Relaxed structures: UPtAl

In UPtAl, one Al atom in 9 was replaced by Cd, In or Sn. All runs used one cell of 27 atoms, in which the atoms and the lattice relaxed.

Cd substituting for Al in UPtAl (P-62m), 1 in 9, spin-polarized, relaxed in PBEsol:
27
Lattice="6.8627 0.0303 4.1622 -3.4051 5.9584 4.1622 -3.458 -5.9895 4.163" pbc="T T T"
Pt 0.052 0.09 2.02
Pt 3.428 2.002 4.15
Pt 0.02 3.97 4.15
Pt 3.411 -1.971 4.176
Cd -0.829 -1.435 4.153
Al 1.623 0.017 4.163
Al -0.797 1.414 4.163
Pt -3.412 1.968 4.176
U -1.985 -3.437 6.241
U 3.929 0.029 6.231
U -1.94 3.417 6.231
U 1.441 -2.527 6.254
U -2.909 -0.016 6.254
Pt 0.058 0.101 6.303
U 1.49 2.581 6.25
Al 2.578 -4.554 8.303
Pt 3.321 -2.013 8.326
Al -0.816 -1.413 8.308
Al -5.233 -0.044 8.303
Al 1.642 0.017 8.346
Al -0.806 1.431 8.346
Pt -3.404 1.87 8.326
Al 2.637 4.567 8.352
U 1.436 -2.558 10.408
U -2.933 -0.036 10.408
Pt -0.009 -0.016 10.406
U 1.459 2.526 10.404

In substituting for Al in UPtAl (P-62m), 1 in 9, spin-polarized, relaxed in PBEsol:
27
Lattice="6.8868 0.0317 4.1506 -3.416 5.98 4.1506 -3.4712 -6.0123 4.1511" pbc="T T T"
Pt 0.047 0.081 2.031
In -0.84 -1.455 4.144
Pt 3.428 -1.98 4.163
Al 1.652 0.028 4.154
Al -0.802 1.445 4.154
Pt -3.429 1.979 4.163
U -2.001 -3.465 6.241
U 1.462 -2.545 6.239
U -2.935 -0.007 6.239
U 3.939 0.039 6.215
U 1.495 2.589 6.235
U -1.936 3.431 6.215
Pt 0.053 0.091 6.27
Al 2.589 -4.571 8.286
Pt -0.028 -3.998 8.289
Pt -3.449 -2.023 8.289
Pt 3.334 -2.018 8.305
Al -0.82 -1.42 8.283
Al -5.253 -0.043 8.286
Al 1.644 0.013 8.313
Al -0.811 1.431 8.313
Pt -3.415 1.878 8.305
Al 2.648 4.586 8.325
U 1.44 -2.56 10.376
U -2.936 -0.033 10.376
Pt -0.008 -0.014 10.375
U 1.456 2.522 10.354

Sn substituting for Al in UPtAl (P-62m), 1 in 9, spin-polarized, relaxed in PBEsol:
27
Lattice="6.9025 0.0341 4.142 -3.4218 5.9948 4.142 -3.4803 -6.028 4.1412" pbc="T T T"
Pt 0.048 0.083 2.037
Pt 3.439 -1.987 4.149
Sn -0.848 -1.469 4.137
Al 1.672 0.032 4.148
Al -0.808 1.464 4.148
Pt -3.44 1.985 4.149
U -2.007 -3.477 6.247
U 1.468 -2.555 6.223
U -2.946 -0.006 6.223
U 3.952 0.039 6.204
Pt 0.053 0.092 6.248
U 1.499 2.596 6.22
U -1.942 3.442 6.204
Al 2.594 -4.583 8.27
Pt -0.025 -4.007 8.276
Pt -3.457 -2.025 8.276
Pt 3.333 -2.029 8.286
Al -0.821 -1.421 8.272
Al -5.266 -0.045 8.27
Al 1.648 0.013 8.29
Al -0.813 1.434 8.29
Pt -3.423 1.872 8.286
Al 2.657 4.602 8.297
U 1.459 2.527 10.314
U 1.448 -2.56 10.351
U -2.941 -0.026 10.351
Pt -0.003 -0.005 10.35
